Relaxed structures: Rb2ZnNiCl6

In Rb2ZnNiCl6, every Ni atom was replaced by Co, Cu or Pt. Each began in the structure of Rb2ZnNiCl6, and the atoms and the lattice relaxed within its symmetry.

Rb2ZnNiCl6 (P-3m1), spin-polarized, relaxed in r2SCAN (VASP):
{"group": "P-3m1", "cell": {"a": 7.007, "c": 5.946}, "sites": [["Cl", "6i", 0.1585, 0.3171, 0.2444], ["Ni", "1a", 0, 0, 0], ["Rb", "2d", "1/3", "2/3", 0.7548], ["Zn", "1b", 0, 0, 0.5]]}

Rb2ZnCoCl6 (P-3m1), spin-polarized, relaxed in PBEsol (VASP):
{"group": "P-3m1", "cell": {"a": 6.943, "c": 5.891}, "sites": [["Cl", "6i", 0.1598, 0.3195, 0.2453], ["Co", "1a", 0, 0, 0], ["Rb", "2d", "1/3", "2/3", 0.7542], ["Zn", "1b", 0, 0, 0.5]]}

Rb2ZnCuCl6 (P-3m1), spin-polarized, unstable to distortion according to a learned potential, relaxed in PBEsol (VASP):
{"group": "P-3m1", "cell": {"a": 6.904, "c": 5.928}, "sites": [["Cl", "6i", 0.1609, 0.3218, 0.2466], ["Cu", "1a", 0, 0, 0], ["Rb", "2d", "1/3", "2/3", 0.7574], ["Zn", "1b", 0, 0, 0.5]]}

Rb2ZnPtCl6 (P-3m1), relaxed in PBEsol (VASP):
{"group": "P-3m1", "cell": {"a": 6.897, "c": 6.064}, "sites": [["Cl", "6i", 0.1644, 0.3288, 0.2553], ["Pt", "1a", 0, 0, 0], ["Rb", "2d", "1/3", "2/3", 0.7678], ["Zn", "1b", 0, 0, 0.5]]}
